Computed properties of La2PtGa (Amm2)

The starting structure is a calculated one from the Alexandria database (agm005620848).

Method
Structure relaxed by PBEsol in our DFT code. Relaxed separately: the machine-learned potential SevenNet-l3i5.

Computing times, on virtual CPUs of a shared AMD EPYC server
Method | k-points | One run
PBEsol (our DFT code) | 9×10×10 | 62 s on 1 CPU
r2SCAN (our DFT code) | 9×10×10 | 56 s on 1 CPU
OFR2 (VASP) | 9×10×10 | not given
HSE06 (VASP) | 8×8×8 | not given
SevenNet-l3i5 | n/a | under 1 s on 1 CPU
One run is the wall time to compute the 4-atom cell from scratch, at fixed geometry with those k-points, plus any analysis of its bands, orbitals and charges, which differs between methods. HSE06 (VASP) takes its exact exchange from every second k-point along each axis.

The plasma energy is the unscreened one, from the bands' slopes on the Fermi surface, which was sampled on a fine grid of its own, and not on the k-mesh. It is not the plasmon's energy, which is shifted by transitions between bands. Among metals that have been measured, Drude fits to optical data mostly come within 10% of such values for simple and noble metals. They are up to about 40% lower for transition metals and their compounds, and lower still for strongly correlated ones. The mean over directions is a root mean square. Spin-orbit coupling can matter with Pt: in tests on metals with 5d elements, it lowered the plasma energy by 5% typically and 17% at most. The product ρλ of resistivity and mean free path follows from the Fermi surface alone, which was sampled on a fine grid of its own, and not on the k-mesh. It assumes one mean free path λ for all electrons, and gives neither ρ nor λ by itself. The smaller it is, the less resistivity a thin film's or wire's surfaces add. As a guide to real films it is rough: among metals that have been measured, fits to resistivity against thickness match it for some, and are larger for most, at times tenfold. The mean over directions is a harmonic one. Spin-orbit coupling can matter with Pt: in tests on W and Pt, it raised ρλ by 10 to 25%.

Properties
Formation energy (eV/atom): PBEsol gives −0.805, SevenNet-l3i5 gives −0.894
Volume per atom (Å³): PBEsol gives 25.34, SevenNet-l3i5 gives 26.60
Drude plasma energy (mean over directions), in eV: PBEsol gives 2.97
Resistivity times mean free path, ρλ (mean over directions), in 10⁻¹⁶ Ω m²: PBEsol gives 15.2

It has no band gap in PBEsol. It has none in HSE06 either. The hybrid HSE06 in our DFT code has no result, as it relaxes the parent to another structure.

Stability
At 0 K, PBEsol finds no imaginary vibration in a supercell of 108 atoms.

Structure
The crystal is orthorhombic (Amm2). Its primitive cell in fractional coordinates:
a, b, c = 4.313, 5.916, 5.916 Å; α, β, γ = 42.18°, 90°, 90°
Ga 0.5 0.4276 0.4276
La 0 0.0013 0.0013
La 0.5 0.7183 0.7183
Pt 0 0.2802 0.2802